Relaxed structures: TiO2

In TiO2, every Ti atom was replaced by Ge or Sn. Each began in the structure of TiO2, and the atoms and the lattice relaxed within its symmetry.

TiO2 (P3121), relaxed in LDA (GPAW):
{"group": "P3_121", "cell": {"a": 5.406, "c": 5.853}, "sites": [["O", "6c", 0.1229, 0.7095, 0.4373], ["Ti", "3a", 0, 0.454, "2/3"]]}

TiO2 (P3121), relaxed in r2SCAN (VASP):
{"group": "P3_121", "cell": {"a": 5.548, "c": 6.041}, "sites": [["O", "6c", 0.1416, 0.7238, 0.4494], ["Ti", "3a", 0, 0.4633, "2/3"]]}

GeO2 (P6422), held on the lattice of TiO2, relaxed in PBEsol (VASP):
{"group": "P6_422", "cell": {"a": 5.712, "c": 6.274}, "sites": [["Ge", "3c", 0, 0.5, "1/3"], ["O", "6j", 0.2137, 0.4274, 0.5]]}

GeO2 (P6422), held on the lattice of TiO2, relaxed in LDA (GPAW):
{"group": "P6_422", "cell": {"a": 5.661, "c": 6.229}, "sites": [["Ge", "3c", 0, 0.5, "1/3"], ["O", "6j", 0.2118, 0.4237, 0.5]]}

GeO2 (P6422), held on the lattice of TiO2, relaxed in r2SCAN (VASP):
{"group": "P6_422", "cell": {"a": 5.72, "c": 6.284}, "sites": [["Ge", "3c", 0, 0.5, "1/3"], ["O", "6j", 0.2158, 0.4316, 0.5]]}
